Relaxed structures: NbSeI

Films of NbSeI were cut with (001) or (110) faces. Each has the bulk's composition, and bare surfaces. The in-plane lattice was held at the bulk's, and all atoms relaxed.

NbSeI (F-43m), relaxed in r2SCAN:
{"group": "F-43m", "cell": {"a": 10.894}, "sites": [["I", "16e", 0.1272, 0.1272, 0.3728], ["Nb", "16e", 0.0977, 0.0977, 0.0977], ["Se", "16e", 0.1307, 0.1307, 0.8693]]}

NbSeI (F-43m), relaxed in PBEsol:
{"group": "F-43m", "cell": {"a": 10.677}, "sites": [["I", "16e", 0.1265, 0.3735, 0.1265], ["Nb", "16e", 0.099, 0.099, 0.099], ["Se", "16e", 0.1331, 0.1331, 0.8669]]}

The (001) surface of NbSeI (F-43m), 10.7 Å film, relaxed in r2SCAN:
24
Lattice="7.7032 0 0 0 7.7032 0 0 0 21.1812" pbc="T T F"
I 2.025 0 6.286
I 5.679 0 6.286
Se 2.035 3.852 6.396
Se 5.668 3.852 6.396
Nb 3.852 2.177 7.005
Nb 3.852 5.526 7.005
Nb 2.44 3.852 8.956
Nb 5.263 3.852 8.956
I 0 1.973 9.223
I 0 5.73 9.223
Se 3.852 1.765 9.424
Se 3.852 5.938 9.424
Se 2.086 0 11.757
Se 5.617 0 11.757
I 1.879 3.852 11.958
I 5.825 3.852 11.958
Nb 0 1.411 12.226
Nb 0 6.292 12.226
Nb 1.675 0 14.176
Nb 6.029 0 14.176
Se 0 1.816 14.785
Se 0 5.887 14.785
I 3.852 1.827 14.895
I 3.852 5.876 14.895

The (001) surface of NbSeI (F-43m), 10.7 Å film, relaxed in PBEsol:
24
Lattice="7.5501 0 0 0 7.5501 0 0 0 21.1812" pbc="T T F"
I 1.963 0 6.365
I 5.587 0 6.365
Se 1.946 3.775 6.469
Se 5.604 3.775 6.469
Nb 3.775 2.126 7.056
Nb 3.775 5.424 7.056
Nb 2.362 3.775 9.006
Nb 5.188 3.775 9.006
I 0 1.928 9.251
I 0 5.622 9.251
Se 3.775 1.697 9.464
Se 3.775 5.853 9.464
Se 2.078 0 11.717
Se 5.472 0 11.717
I 1.847 3.775 11.93
I 5.703 3.775 11.93
Nb 0 1.413 12.175
Nb 0 6.138 12.175
Nb 1.649 0 14.125
Nb 5.901 0 14.125
Se 0 1.829 14.713
Se 0 5.721 14.713
I 3.775 1.812 14.816
I 3.775 5.738 14.816

The (110) surface of NbSeI (F-43m), 9.4 Å film, relaxed in r2SCAN:
30
Lattice="10.894 0 0 0 7.7032 0 0 0 20.5505" pbc="T T F"
Se 4.209 1.946 6.219
Se 4.209 5.757 6.219
I 9.343 1.92 6.27
I 9.343 5.783 6.27
Nb 6.534 2.414 6.763
Nb 6.534 5.289 6.763
Nb 4.4 3.852 7.846
Se 1.454 0 8.155
I 1.331 3.852 8.337
I 6.862 0 8.408
Nb 9.877 0 8.598
Se 6.855 3.852 8.726
Nb 1.041 1.403 10.275
Se 9.437 1.855 10.275
I 3.973 1.955 10.275
I 3.973 5.748 10.275
Se 9.437 5.848 10.275
Nb 1.041 6.3 10.275
Se 6.855 3.852 11.825
Nb 9.877 0 11.952
I 6.862 0 12.142
I 1.331 3.852 12.214
Se 1.454 0 12.395
Nb 4.4 3.852 12.704
Nb 6.534 2.414 13.787
Nb 6.534 5.289 13.787
Se 4.209 1.946 14.332
I 9.343 1.92 14.28
Se 4.209 5.757 14.332
I 9.343 5.783 14.28

The (110) surface of NbSeI (F-43m), 9.4 Å film, relaxed in PBEsol:
30
Lattice="10.6774 0 0 0 7.5501 0 0 0 20.5505" pbc="T T F"
Se 4.084 1.877 6.31
Se 4.084 5.674 6.31
I 9.208 1.891 6.374
I 9.208 5.659 6.374
Nb 6.418 2.367 6.788
Nb 6.418 5.183 6.788
Nb 4.293 3.775 7.925
Se 1.437 0 8.188
I 6.709 0 8.43
I 1.306 3.775 8.387
Nb 9.642 0 8.624
Se 6.734 3.775 8.767
Nb 1.028 1.423 10.275
I 3.912 1.914 10.275
Se 9.22 1.871 10.275
I 3.912 5.636 10.275
Se 9.22 5.679 10.275
Nb 1.028 6.127 10.275
Se 6.734 3.775 11.784
Nb 9.642 0 11.927
I 6.709 0 12.12
I 1.306 3.775 12.163
Se 1.437 0 12.363
Nb 4.293 3.775 12.626
Nb 6.418 2.367 13.762
Nb 6.418 5.183 13.762
Se 4.084 1.877 14.241
I 9.208 1.891 14.176
Se 4.084 5.674 14.241
I 9.208 5.659 14.176
